Triclinic Ta3Au3Zn3Al2Ga from first principles

This crystal was derived from TiAuZnGa (Pmmm) by replacing 66.7% of the Ga by Al in an ordered pattern, then rearranging the Al and Ga atoms into a pattern of space group P-1, then replacing Ti by Ta.

We optimised the atoms and lattice with plane-wave r2SCAN in our DFT code, keeping the symmetry. For comparison we relaxed it with the hybrid HSE06 (our DFT code) and the machine-learned potential PET-OMat-S.

Computing times, on virtual CPUs of a shared AMD EPYC server
Method | k-points | One run
r2SCAN (our DFT code) | 6×4×4 | 5 min on 2 CPUs
r2SCAN (VASP) | 6×4×4 | not given
r2SCAN+SOC (our DFT code) | 6×4×4 | 2.5 min on 8 CPUs
HSE06 (our DFT code) | 6×4×4 | 2.1 min on 16 CPUs
PET-OMat-S | n/a | under 1 s on 1 CPU
One run is the wall time to compute the 24-atom cell from scratch, at fixed geometry with those k-points, plus any analysis of its bands, orbitals and charges, which differs between methods.

HSE06 tends to make a metal's bands too wide and its moments too large, so a GGA is often nearer to measurement. The density of states is a broadened average over interpolated bands, and can be 20% or more from the value at the Fermi level itself.

Method | Formation energy (eV/atom) | Volume per atom (Å³) | Bulk modulus (GPa) | Density of states within 0.4 eV of E_F (states/eV per atom)
r2SCAN | −0.190 | 15.87 | n/a | 0.38
HSE06 | −0.196 | 16.01 | n/a | 0.32
PET-OMat-S | −0.174 | 16.28 | 142 | n/a

It has no band gap in r2SCAN, and the states at the Fermi level are mainly Ta d. It has none in HSE06 either.

At 0 K, PET-OMat-S finds no imaginary vibration in a supercell of 48 atoms.

data_Ta3Au3Zn3Al2Ga
_symmetry_space_group_name_H-M 'P-1'
_symmetry_Int_Tables_number 2
_cell_length_a 5.775
_cell_length_b 8.62
_cell_length_c 9.07
_cell_angle_alpha 65.34
_cell_angle_beta 72.74
_cell_angle_gamma 70.9
loop_
_atom_site_label
_atom_site_fract_x
_atom_site_fract_y
_atom_site_fract_z
Ta1 0.343 0.0012 0.3375
Ta2 0.1723 0.4978 0.1701
Ta3 0 0 0
Ta4 0.5 0.5 0.5
Zn1 0.5871 0.2501 0.0814
Zn2 0.084 0.7506 0.5829
Zn3 0.247 0.2503 0.7512
Al1 0.2543 0.7514 0.2501
Al2 0.0855 0.2504 0.0836
Ga1 0.4193 0.2506 0.4166
Au1 0.1483 0.0005 0.6732
Au2 0.6741 0.5039 0.162
Au3 0 0.5 0.5
Au4 0.5 0 0